Computed properties of Zr7Mo (I4/mmm)

Zr7Mo was modelled from Ta7Mo (I4/mmm) by replacing Ta by Zr.

How was it computed?
We optimised the atoms and lattice with plane-wave r2SCAN in VASP, keeping the symmetry. For comparison we relaxed it with PBEsol (Quantum ESPRESSO) and the machine-learned potential PET-OMat-S.

Computing times, on virtual CPUs of a shared AMD EPYC server
Method | k-points | One run
r2SCAN (VASP) | 8×8×8 | not given
r2SCAN (GPAW) | 8×8×8 | 15 min on 8 CPUs
PBEsol (Quantum ESPRESSO) | 8×8×8 | not given
OFR2 (VASP) | 8×8×8 | not given
PET-OMat-S | n/a | under 1 s on 1 CPU
One run is the wall time to compute the 8-atom cell from scratch, at fixed geometry with those k-points, plus any analysis of its bands, orbitals and charges, which differs between methods.

A machine-learned potential finds that this structure, once disturbed, distorts and gains at least 14 meV per atom. The density of states is a broadened average over interpolated bands, and can be 20% or more from the value at the Fermi level itself.

Where are the atoms?
The crystal is tetragonal, I4/mmm (No. 139), with a = 4.931 Å, c = 14.382 Å. Its sites are Mo 2b (0, 0, 1/2); Zr 2a (0, 0, 0), 4e (0, 0, 0.2482), 8g (0, 1/2, 0.1129).

What does the calculation predict?
Method | Formation energy (eV/atom) | Volume per atom (Å³) | Density of states at E_F (states/eV per atom)
r2SCAN | 0.096 | 21.85 | 1.48
PBEsol | 0.058 | 20.86 | 1.54
PET-OMat-S | 0.084 | 21.77 | n/a

It has no band gap in r2SCAN, and the states at the Fermi level are mainly Zr d.

What is known of its stability?
At 0 K, PET-OMat-S finds almost no stiffness against one strain. In r2SCAN it is unstable against its elements.